Tetragonal SnPb4CGe4 from first principles

This crystal was built from SnSi4CGe4 (I-4m2; itself made from SiGe by substitution) by replacing Si by Pb.

VASP relaxed the cell in r2SCAN, with PBE PAW potentials (C, Ge_d, Sn_d, Pb_d), a 520 eV cutoff, Gaussian smearing of 0.1 eV. A copy was also relaxed with PBEsol (VASP) and the machine-learned potential SevenNet-l3i5.

Computing times, on virtual CPUs of a shared Intel Xeon server
Method | k-points | One run
r2SCAN (VASP) | 7×7×7 | 2.2 min on 12 CPUs
PBEsol (VASP) | 7×7×7 | 2 min on 6 CPUs
HSE06 (VASP) | 8×8×8 | 3.6 h on 16 CPUs
SevenNet-l3i5 | n/a | under 1 s on 1 CPU
One run is the wall time to compute the 10-atom cell from scratch, at fixed geometry with those k-points, plus any analysis of its bands, orbitals and charges, which differs between methods. HSE06 (VASP) takes its exact exchange from every second k-point along each axis.

The formation energy's elemental references include diamond-cubic C. The density of states is a broadened average over interpolated bands, and can be 20% or more from the value at the Fermi level itself.

The crystal is tetragonal (I-4m2). Its primitive cell in POSCAR format:
SnPb4CGe4
1.0
-3.042 0 -3.042
3.042 0 -3.042
-3.042 -15.3753 0
C Pb Ge Sn
1 4 4 1
Direct
0.25 0.25 0.5
0.7882 0.2118 0.4237
0.2118 0.7882 0.5763
0.6047 0.3953 0.7905
0.3953 0.6047 0.2095
0.6573 0.8427 0.6854
0.0503 0.4497 0.8993
0.4497 0.0503 0.1007
0.8427 0.6573 0.3146
0 0 0

Method | Formation energy (eV/atom) | Volume per atom (Å³) | Bulk modulus (GPa) | Density of states at E_F (states/eV per atom)
r2SCAN | 0.502 | 28.46 | n/a | 0.20
PBEsol | 0.553 | 28.12 | n/a | 0.21
SevenNet-l3i5 | 0.483 | 29.66 | 50 | n/a

It has no band gap in r2SCAN, and the states at the Fermi level are mainly Ge p and Pb p. It has none in HSE06 either.

At 0 K, SevenNet-l3i5 finds no imaginary vibration in a supercell of 40 atoms. In r2SCAN it is unstable against its elements.